Relaxed structures: CoNi3Si8

One point defect at a time was put into CoNi3Si8: Ni vacancy (site 2 of 2); Si interstitial. The perfect cell has 24 atoms. Its lattice was held, and the atoms relaxed.

CoNi3Si8 (Cmmm), relaxed in r2SCAN (VASP):
{"group": "Cmmm", "cell": {"a": 7.558, "b": 10.7, "c": 3.781}, "sites": [["Co", "2a", 0, 0, 0], ["Ni", "2b", 0, 0.5, 0], ["Ni", "4f", 0.25, 0.25, 0.5], ["Si", "4j", 0, 0.122, 0.5], ["Si", "4j", 0, 0.3739, 0.5], ["Si", "8p", 0.246, 0.1241, 0]]}

A neutral Ni vacancy (site 2 of 2) in CoNi3Si8 (Cmmm), 24-atom cell, relaxed in r2SCAN (VASP):
23
Lattice="-3.7789 -5.3502 -3.7814 -3.7789 5.3502 -3.7814 3.7789 -5.3502 -3.7814" pbc="T T T"
Si -3.814 -3.966 -9.412
Si -1.823 -1.285 -7.668
Si -1.865 -4.076 -7.649
Si -5.71 -1.299 -7.56
Si -1.935 -6.718 -7.54
Ni 0.054 -5.517 -7.482
Ni -1.852 -2.666 -5.844
Si -3.762 -4.002 -5.698
Si 0.007 -4.031 -5.693
Si -3.765 -1.367 -5.685
Si 0.012 -1.276 -5.703
Si 0.036 -6.84 -5.6
Si -3.915 1.324 -5.61
Ni -2.051 2.654 -5.63
Ni -0.007 -5.338 -3.773
Si 1.899 -3.993 -3.772
Si -1.87 -3.91 -3.792
Si -1.809 -1.44 -3.789
Co -0.001 -0.004 -3.785
Si -1.897 1.287 -3.766
Co -3.725 -5.216 -3.748
Si -0.062 -1.261 -1.852
Ni -1.901 2.678 -1.905

A neutral Si interstitial in CoNi3Si8 (Cmmm), 24-atom cell, relaxed in r2SCAN (VASP):
{"group": "Imm2", "cell": {"a": 7.563, "b": 10.7, "c": 7.558}, "sites": [["Co", "4c", 0.2408, 0, 0.2653], ["Ni", "4c", 0.2376, 0.5, 0.2627], ["Ni", "4d", 0, 0.2463, 0.9815], ["Ni", "4d", 0, 0.2518, 0.5039], ["Si", "2a", 0, 0, 0.4592], ["Si", "4d", 0, 0.117, 0.7438], ["Si", "4d", 0, 0.1399, 0.2268], ["Si", "4d", 0, 0.3717, 0.2519], ["Si", "4d", 0, 0.3811, 0.7495], ["Si", "8e", 0.2379, 0.3693, 0.0089], ["Si", "8e", 0.2468, 0.3779, 0.5091]]}
